Relaxed structures: LaAl2

One point defect at a time was put into LaAl2: La vacancy; N interstitial. The perfect cell has 24 atoms. Its lattice was held, and the atoms relaxed.

LaAl2 (Fd-3m), relaxed in BEEF-vdW (VASP):
{"group": "Fd-3m", "origin": 2, "cell": {"a": 8.142}, "sites": [["Al", "16d", 0, 0, 0.5], ["La", "8a", 0.125, 0.125, 0.125]]}

A neutral La vacancy in LaAl2 (Fd-3m), 24-atom cell, relaxed in r2SCAN (our DFT code):
{"group": "P-43m", "cell": {"a": 8.131}, "sites": [["Al", "4e", 0.3766, 0.3766, 0.6234], ["Al", "12i", 0.1282, 0.1282, 0.6189], ["La", "3c", 0, 0.5, 0.5], ["La", "4e", 0.234, 0.234, 0.234]]}

A neutral La vacancy in LaAl2 (Fd-3m), 24-atom cell, relaxed in PBEsol (our DFT code):
{"group": "P-43m", "cell": {"a": 8.058}, "sites": [["Al", "4e", 0.3764, 0.3764, 0.6236], ["Al", "12i", 0.1278, 0.1278, 0.6199], ["La", "3c", 0, 0.5, 0.5], ["La", "4e", 0.2352, 0.2352, 0.2352]]}

A neutral La vacancy in LaAl2 (Fd-3m), 24-atom cell, relaxed in BEEF-vdW (VASP):
{"group": "P-43m", "cell": {"a": 8.142}, "sites": [["Al", "4e", 0.3766, 0.3766, 0.6234], ["Al", "12i", 0.1281, 0.1281, 0.6196], ["La", "3c", 0, 0.5, 0.5], ["La", "4e", 0.2341, 0.2341, 0.2341]]}

A neutral La vacancy in LaAl2 (Fd-3m), 24-atom cell, relaxed in r2SCAN+SOC (our DFT code):
{"group": "P-43m", "cell": {"a": 8.13}, "sites": [["Al", "4e", 0.3766, 0.3766, 0.6234], ["Al", "12i", 0.1282, 0.1282, 0.619], ["La", "3c", 0, 0.5, 0.5], ["La", "4e", 0.234, 0.234, 0.234]]}

A neutral N interstitial in LaAl2 (Fd-3m), 24-atom cell, relaxed in r2SCAN (our DFT code):
{"group": "Cmm2", "cell": {"a": 11.499, "b": 11.499, "c": 8.131}, "sites": [["Al", "4d", 0.1216, 0, 0.1308], ["Al", "4d", 0.136, 0.5, 0.1181], ["Al", "4e", 0, 0.1246, 0.8764], ["Al", "4e", 0, 0.372, 0.8751], ["Al", "8f", 0.1244, 0.2479, 0.6259], ["Al", "8f", 0.2412, 0.1257, 0.3784], ["La", "2a", 0, 0, 0.5042], ["La", "2b", 0, 0.5, 0.5174], ["La", "4c", 0.25, 0.25, 0.9997], ["La", "4d", 0.2485, 0.5, 0.7507], ["La", "4e", 0, 0.2652, 0.2455], ["N", "2b", 0, 0.5, 0.2395]]}

A neutral N interstitial in LaAl2 (Fd-3m), 24-atom cell, relaxed in PBEsol (our DFT code):
{"group": "Cmm2", "cell": {"a": 11.396, "b": 11.396, "c": 8.059}, "sites": [["Al", "4d", 0.1213, 0, 0.1311], ["Al", "4d", 0.1371, 0.5, 0.1156], ["Al", "4e", 0, 0.1251, 0.8772], ["Al", "4e", 0, 0.3724, 0.8757], ["Al", "8f", 0.1245, 0.2483, 0.6259], ["Al", "8f", 0.242, 0.1256, 0.378], ["La", "2a", 0, 0, 0.5051], ["La", "2b", 0, 0.5, 0.52], ["La", "4c", 0.25, 0.25, 0.9998], ["La", "4d", 0.2496, 0.5, 0.7496], ["La", "4e", 0, 0.2663, 0.2456], ["N", "2b", 0, 0.5, 0.241]]}

A neutral N interstitial in LaAl2 (Fd-3m), 24-atom cell, relaxed in BEEF-vdW (VASP):
{"group": "Cmm2", "cell": {"a": 11.514, "b": 11.514, "c": 8.142}, "sites": [["Al", "4d", 0.1215, 0, 0.1307], ["Al", "4d", 0.1364, 0.5, 0.1164], ["Al", "4e", 0, 0.1246, 0.8766], ["Al", "4e", 0, 0.3721, 0.8758], ["Al", "8f", 0.1244, 0.248, 0.6259], ["Al", "8f", 0.2417, 0.1257, 0.3781], ["La", "2a", 0, 0, 0.504], ["La", "2b", 0, 0.5, 0.5185], ["La", "4c", 0.25, 0.25, 0.9996], ["La", "4d", 0.2488, 0.5, 0.7503], ["La", "4e", 0, 0.2645, 0.2462], ["N", "2b", 0, 0.5, 0.2408]]}

A neutral N interstitial in LaAl2 (Fd-3m), 24-atom cell, relaxed in r2SCAN+SOC (our DFT code):
{"group": "Cmm2", "cell": {"a": 11.498, "b": 11.498, "c": 8.13}, "sites": [["Al", "4d", 0.1216, 0, 0.1306], ["Al", "4d", 0.136, 0.5, 0.1181], ["Al", "4e", 0, 0.1246, 0.8764], ["Al", "4e", 0, 0.3719, 0.8751], ["Al", "8f", 0.1244, 0.2479, 0.6259], ["Al", "8f", 0.2412, 0.1256, 0.3784], ["La", "2a", 0, 0, 0.5041], ["La", "2b", 0, 0.5, 0.5175], ["La", "4c", 0.25, 0.25, 0.9997], ["La", "4d", 0.2485, 0.5, 0.7507], ["La", "4e", 0, 0.2652, 0.2456], ["N", "2b", 0, 0.5, 0.2396]]}
